Relaxed structures: Ag3Cu3In2

The amount of Mg in Ag3Cu3In2 was varied, by putting it in place of one In atom (next to 4 Ag, 2 Cu and 6 In) in cells of 32 and 16 atoms. In each cell the atoms and the lattice relaxed.

Mg substituting for In (next to 4 Ag, 2 Cu and 6 In) in Ag3Cu3In2 (Pmm2), 12.5% Mg, relaxed in PBEsol (VASP):
{"group": "Amm2", "cell": {"a": 8.741, "b": 11.565, "c": 10.268}, "sites": [["Ag", "2b", 0.5, 0, 0.3541], ["Ag", "2b", 0.5, 0, 0.8581], ["Ag", "4e", 0.5, 0.2492, 0.3589], ["Ag", "8f", 0.2617, 0.1245, 0.9655], ["Ag", "8f", 0.2635, 0.1243, 0.4691], ["Cu", "4c", 0.2642, 0, 0.7026], ["Cu", "4c", 0.2659, 0, 0.1959], ["Cu", "4e", 0.5, 0.1263, 0.6329], ["Cu", "4e", 0.5, 0.1292, 0.1308], ["Cu", "8f", 0.2636, 0.2486, 0.7016], ["In", "2a", 0, 0, 0.3746], ["In", "4d", 0, 0.1228, 0.6355], ["In", "4d", 0, 0.1249, 0.1289], ["In", "4d", 0, 0.2489, 0.8764], ["Mg", "2a", 0, 0, 0.8779]]}

Mg substituting for In (next to 4 Ag, 2 Cu and 6 In) in Ag3Cu3In2 (Pmm2), 25% Mg, relaxed in PBEsol (VASP) (doubtful):
16
Lattice="-5.782 0 0 2.891 0 4.9705 0 8.8777 0" pbc="T T T"
Ag -2.904 2.301 1.612
Ag 0.013 2.301 1.612
Ag -2.904 6.576 1.612
Ag 0.013 6.576 1.612
Mg -4.336 0 2.449
In -1.445 0 2.469
Ag -1.445 4.439 2.599
Ag 1.445 4.439 2.599
Cu 1.445 2.35 4.185
Cu -1.445 2.373 4.217
Cu -1.445 6.504 4.217
Cu 1.445 6.528 4.185
In -2.905 0 4.895
In 0.014 0 4.895
Cu 0.023 4.439 4.932
Cu 2.868 4.439 4.932

Mg substituting for In (next to 4 Ag, 2 Cu and 6 In) in Ag3Cu3In2 (Pmm2), 25% Mg, relaxed in LAK (VASP):
16
Lattice="-5.8987 0 0 2.9494 0 5.352 0 9.1224 0" pbc="T T T"
Ag -2.961 2.396 1.681
Ag 0.011 2.396 1.681
Ag -2.961 6.727 1.681
Ag 0.011 6.727 1.681
Mg -4.424 0 2.647
In -1.475 0 2.654
Ag -1.475 4.561 2.901
Ag 1.475 4.561 2.873
Cu 1.475 2.411 4.519
Cu 1.475 6.712 4.519
Cu -1.475 2.44 4.584
Cu -1.475 6.682 4.584
In -2.956 0 5.257
In 0.007 0 5.257
Cu 0.047 4.561 5.285
Cu 2.903 4.561 5.285
